Relaxed structures: Sr3BiS4

Films of Sr3BiS4 with (100) faces were cut to different thicknesses. Each has the bulk's composition, and bare surfaces. The in-plane lattice was held at the bulk's, and all atoms relaxed.

The (100) surface of Sr3BiS4 (I4/mmm), 6.0 Å film, relaxed in r2SCAN:
16
Lattice="11.8697 0 0 0 6.0663 0 0 0 15.9967" pbc="T T F"
S 5.935 0 6.415
S 0 0 6.489
Sr 2.898 0 6.506
Sr 8.972 0 6.506
S 2.931 3.033 6.564
Sr 5.935 3.033 6.647
S 8.939 3.033 6.564
Bi 0 3.033 6.77
Bi 5.935 0 9.226
Sr 0 0 9.349
S 3.004 0 9.433
S 8.866 0 9.433
Sr 3.037 3.033 9.491
S 5.935 3.033 9.508
Sr 8.832 3.033 9.491
S 0 3.033 9.581

The (100) surface of Sr3BiS4 (I4/mmm), 6.0 Å film, relaxed in PBEsol:
16
Lattice="11.7382 0 0 0 5.9934 0 0 0 15.9967" pbc="T T F"
S 5.869 0 6.356
S 0 0 6.478
Sr 2.877 0 6.507
Sr 8.861 0 6.507
S 2.896 2.997 6.598
S 8.842 2.997 6.598
Sr 5.869 2.997 6.672
Bi 0 2.997 6.814
Bi 5.869 0 9.183
Sr 0 0 9.325
S 2.973 0 9.399
S 8.765 0 9.399
Sr 2.992 2.997 9.49
S 5.869 2.997 9.519
Sr 8.746 2.997 9.49
S 0 2.997 9.64

The (100) surface of Sr3BiS4 (I4/mmm), 9.0 Å film, relaxed in r2SCAN:
24
Lattice="11.8697 0 0 0 6.0663 0 0 0 18.9934" pbc="T T F"
S 0 0 6.549
Sr 2.928 0 6.52
Sr 8.942 0 6.52
Bi 0 3.033 6.478
S 2.947 3.033 6.5
S 8.923 3.033 6.5
S 5.935 0 6.57
Sr 5.935 3.033 6.606
Sr 0 0 9.497
S 3.03 0 9.497
Bi 5.935 0 9.497
S 8.839 0 9.497
S 0 3.033 9.497
Sr 2.948 3.033 9.497
S 5.935 3.033 9.497
Sr 8.921 3.033 9.497
S 0 0 12.444
S 5.935 0 12.423
Sr 5.935 3.033 12.388
Sr 2.928 0 12.474
Sr 8.942 0 12.474
Bi 0 3.033 12.515
S 2.947 3.033 12.493
S 8.923 3.033 12.493

The (100) surface of Sr3BiS4 (I4/mmm), 9.0 Å film, relaxed in PBEsol:
24
Lattice="11.7382 0 0 0 5.9934 0 0 0 18.9934" pbc="T T F"
Bi 0 2.997 6.518
S 2.92 2.997 6.534
S 8.818 2.997 6.534
S 0 0 6.583
Sr 2.894 0 6.555
S 5.869 0 6.601
Sr 8.845 0 6.555
Sr 5.869 2.997 6.638
Sr 0 0 9.497
S 2.995 0 9.497
Bi 5.869 0 9.497
S 8.743 0 9.497
S 0 2.997 9.497
Sr 2.911 2.997 9.497
S 5.869 2.997 9.497
Sr 8.827 2.997 9.497
S 0 0 12.411
Sr 2.894 0 12.439
S 5.869 0 12.392
Sr 8.845 0 12.439
Sr 5.869 2.997 12.356
Bi 0 2.997 12.476
S 2.92 2.997 12.459
S 8.818 2.997 12.459

The (100) surface of Sr3BiS4 (I4/mmm), 12.0 Å film, relaxed in r2SCAN:
32
Lattice="11.8697 0 0 0 6.0663 0 0 0 21.9901" pbc="T T F"
S 5.935 0 6.254
Bi 0 3.033 6.285
Sr 2.942 0 6.416
Sr 8.927 0 6.416
S 2.95 3.033 6.443
Sr 5.935 3.033 6.435
S 8.919 3.033 6.443
S 0 0 6.558
S 3.032 0 9.442
Bi 5.935 0 9.375
S 8.838 0 9.442
Sr 2.919 3.033 9.414
S 5.935 3.033 9.414
Sr 8.951 3.033 9.414
Sr 0 0 9.494
S 0 3.033 9.965
S 5.935 0 12.025
S 2.903 3.033 12.548
Sr 5.935 3.033 12.496
S 8.967 3.033 12.548
S 0 0 12.576
Sr 3.016 0 12.576
Sr 8.854 0 12.576
Bi 0 3.033 12.615
S 5.935 3.033 15.432
S 2.984 0 15.547
S 8.885 0 15.547
Sr 0 0 15.555
Sr 2.993 3.033 15.575
Sr 8.877 3.033 15.575
Bi 5.935 0 15.705
S 0 3.033 15.736

The (100) surface of Sr3BiS4 (I4/mmm), 12.0 Å film, relaxed in PBEsol:
32
Lattice="11.7382 0 0 0 5.9934 0 0 0 21.9901" pbc="T T F"
S 5.869 0 6.306
Bi 0 2.997 6.379
Sr 2.911 0 6.486
Sr 8.827 0 6.486
S 2.913 2.997 6.499
Sr 5.869 2.997 6.505
S 8.825 2.997 6.499
S 0 0 6.62
Bi 5.869 0 9.381
Sr 2.889 2.997 9.443
S 5.869 2.997 9.432
Sr 8.849 2.997 9.443
Sr 0 0 9.525
S 2.991 0 9.461
S 8.747 0 9.461
S 0 2.997 9.941
S 5.869 0 12.049
Sr 2.98 0 12.547
Sr 8.758 0 12.547
S 2.878 2.997 12.529
Sr 5.869 2.997 12.465
S 8.861 2.997 12.529
S 0 0 12.558
Bi 0 2.997 12.609
S 5.869 2.997 15.37
Sr 0 0 15.485
S 2.956 0 15.491
S 8.782 0 15.491
Sr 2.958 2.997 15.504
Sr 8.78 2.997 15.504
Bi 5.869 0 15.611
S 0 2.997 15.684

The (100) surface of Sr3BiS4 (I4/mmm), 15.0 Å film, relaxed in r2SCAN:
40
Lattice="11.8697 0 0 0 6.0663 0 0 0 24.9868" pbc="T T F"
Bi 0 3.033 6.387
S 0 0 6.479
Sr 2.899 0 6.516
Sr 8.97 0 6.516
S 2.955 3.033 6.454
S 8.915 3.033 6.454
S 5.935 0 6.604
Sr 5.935 3.033 6.63
S 0 3.033 8.964
Bi 5.935 0 9.42
Sr 0 0 9.501
S 3.016 0 9.475
S 8.854 0 9.475
Sr 2.943 3.033 9.49
S 5.935 3.033 9.499
Sr 8.927 3.033 9.49
S 0 0 12.493
Sr 2.965 0 12.493
S 5.935 0 12.493
Sr 8.905 0 12.493
Bi 0 3.033 12.493
S 2.947 3.033 12.493
Sr 5.935 3.033 12.493
S 8.923 3.033 12.493
Sr 0 0 15.485
S 3.016 0 15.512
S 8.854 0 15.512
Sr 2.943 3.033 15.496
S 5.935 3.033 15.488
Sr 8.927 3.033 15.496
Bi 5.935 0 15.567
S 0 3.033 16.023
S 5.935 0 18.383
Sr 5.935 3.033 18.357
S 0 0 18.508
Sr 2.899 0 18.471
Sr 8.97 0 18.471
S 2.955 3.033 18.533
S 8.915 3.033 18.533
Bi 0 3.033 18.6

The (100) surface of Sr3BiS4 (I4/mmm), 15.0 Å film, relaxed in PBEsol:
40
Lattice="11.7382 0 0 0 5.9934 0 0 0 24.9868" pbc="T T F"
Bi 0 2.997 6.471
S 2.923 2.997 6.534
S 8.815 2.997 6.534
S 0 0 6.562
Sr 2.87 0 6.589
Sr 8.869 0 6.589
S 5.869 0 6.663
Sr 5.869 2.997 6.698
S 0 2.997 9.067
Sr 0 0 9.545
S 2.983 0 9.512
Bi 5.869 0 9.467
S 8.755 0 9.512
Sr 2.91 2.997 9.528
S 5.869 2.997 9.537
Sr 8.828 2.997 9.528
S 0 0 12.493
Sr 2.93 0 12.493
S 5.869 0 12.493
Sr 8.809 0 12.493
Bi 0 2.997 12.493
S 2.913 2.997 12.493
Sr 5.869 2.997 12.493
S 8.825 2.997 12.493
Sr 0 0 15.442
S 2.983 0 15.475
Bi 5.869 0 15.52
S 8.755 0 15.475
Sr 2.91 2.997 15.458
S 5.869 2.997 15.45
Sr 8.828 2.997 15.458
S 0 2.997 15.919
S 5.869 0 18.324
Sr 5.869 2.997 18.288
S 0 0 18.425
Sr 2.87 0 18.398
Sr 8.869 0 18.398
Bi 0 2.997 18.515
S 2.923 2.997 18.453
S 8.815 2.997 18.453
